Crystal record: Cs2KIrF6 (Fm-3m)

The starting structure is a calculated one from the Alexandria database (agm002149468).

Method
Our DFT code relaxed the cell in HSE06, with our DFT code's soft PAW datasets, plane waves to 420 eV, Gaussian smearing of 0.02 eV. A copy was also relaxed with r2SCAN (our DFT code), r2SCAN+SOC (our DFT code) and the machine-learned potential PET-MAD-S 1.6.

Computing times, on virtual CPUs of a shared AMD EPYC server
Method | k-points | One run
HSE06 (our DFT code) | 5×5×5 | 52 s on 2 CPUs
HSE06 (VASP) | 3×3×3 | not given
r2SCAN (our DFT code) | 5×5×5 | 27 s on 1 CPU
r2SCAN+SOC (our DFT code) | 5×5×5 | 51 s on 1 CPU
HISS (our DFT code) | 3×3×3 | 57 s on 1 CPU
PET-MAD-S 1.6 | n/a | under 1 s on 1 CPU
One run is the wall time to compute the 10-atom cell from scratch, at fixed geometry with those k-points, plus any analysis of its bands, orbitals and charges, which differs between methods. Semilocal runs correct the energies, forces and stresses of HSE06 (VASP) for a coarse k-mesh, and a single run's time leaves them out.

Structure
The crystal is cubic, Fm-3m (No. 225), with a = 9.178 Å. Its sites are F 24e (0, 0, 0.281); K 4a (0, 0, 0); Cs 8c (1/4, 1/4, 1/4); Ir 4b (0, 0, 1/2). K has 6 F at 2.58 Å; Ir has 6 F at 2.01 Å.

Properties
Property | Method and value
Band gap (eV) | HSE06 gives 4.69, r2SCAN gives 3.07, r2SCAN+SOC gives 2.73
Formation energy (eV/atom) | HSE06 gives −2.450, r2SCAN gives −2.555, r2SCAN+SOC gives −2.566, PET-MAD-S 1.6 gives −2.577
Volume per atom (Å³) | HSE06 gives 19.33, r2SCAN gives 18.84, r2SCAN+SOC gives 18.90, PET-MAD-S 1.6 gives 18.85
Bulk modulus (GPa) | PET-MAD-S 1.6 gives 37
Harmonic-mean electron mass (m_e) | r2SCAN gives 1.834, r2SCAN+SOC gives 1.890
Shear modulus (GPa) | PET-MAD-S 1.6 gives 20
Debye temperature from elasticity (K) | PET-MAD-S 1.6 gives 241

In HSE06 the gap is direct. The hybrid HISS in our DFT code disagrees on the band gap, giving 5.94 eV.

Stability
At 0 K, PBEsol in our DFT code finds no imaginary vibration at the zone centre.